Relaxed structures: GaSb

Films of GaSb with (100) faces were cut to different thicknesses. Each has the bulk's composition, and bare surfaces. The in-plane lattice was held at the bulk's, and all atoms relaxed.

GaSb (I-4m2), relaxed in r2SCAN (VASP):
{"group": "I-4m2", "cell": {"a": 5.489, "c": 3.109}, "sites": [["Ga", "2d", 0, 0.5, 0.75], ["Sb", "2a", 0, 0, 0]]}

The (100) surface of GaSb (I-4m2), 5.5 Å film, relaxed in r2SCAN (VASP):
4
Lattice="5.4893 0 0 0 3.1087 0 0 0 15.7284" pbc="T T F"
Sb 2.745 1.943 6.152
Ga 0 1.943 7.087
Ga 2.745 0.389 8.642
Sb 0 0.389 9.576

The (100) surface of GaSb (I-4m2), 5.5 Å film, relaxed in PBEsol (GPAW):
4
Lattice="5.4524 0 0 0 3.0634 0 0 0 15.7284" pbc="T T F"
Sb 2.726 1.915 6.148
Ga 0 1.915 7.087
Ga 2.726 0.383 8.641
Sb 0 0.383 9.58

The (100) surface of GaSb (I-4m2), 8.2 Å film, relaxed in r2SCAN (VASP):
6
Lattice="5.4893 0 0 0 3.1087 0 0 0 18.4568" pbc="T T F"
Sb 2.745 1.697 6.413
Ga 0 1.871 6.658
Sb 0 0.255 9.228
Ga 2.745 1.159 9.228
Ga 0 1.871 11.799
Sb 2.745 1.697 12.044

The (100) surface of GaSb (I-4m2), 8.2 Å film, relaxed in PBEsol (GPAW):
6
Lattice="5.4524 0 0 0 3.0634 0 0 0 18.4568" pbc="T T F"
Sb 2.726 1.658 6.425
Ga 0 1.849 6.658
Sb 0 0.21 9.228
Ga 2.726 1.201 9.228
Ga 0 1.849 11.799
Sb 2.726 1.658 12.032

The (100) surface of GaSb (I-4m2), 10.9 Å film, relaxed in r2SCAN (VASP):
8
Lattice="5.4893 0 0 0 3.1087 0 0 0 21.1853" pbc="T T F"
Sb 2.745 1.943 5.819
Ga 0 1.943 6.707
Ga 2.745 0.388 8.332
Sb 0 0.389 9.209
Sb 2.745 1.943 11.976
Ga 0 1.943 12.854
Ga 2.745 0.388 14.478
Sb 0 0.389 15.366

The (100) surface of GaSb (I-4m2), 13.6 Å film, relaxed in r2SCAN (VASP):
10
Lattice="5.4893 0 0 0 3.1087 0 0 0 23.9137" pbc="T T F"
Sb 2.745 1.605 6.353
Ga 0 1.81 6.795
Ga 2.745 0.952 9.108
Sb 0 0.172 9.283
Sb 2.745 1.702 11.957
Ga 0 2.434 11.957
Sb 0 0.172 14.63
Ga 2.745 0.952 14.806
Ga 0 1.81 17.118
Sb 2.745 1.605 17.561
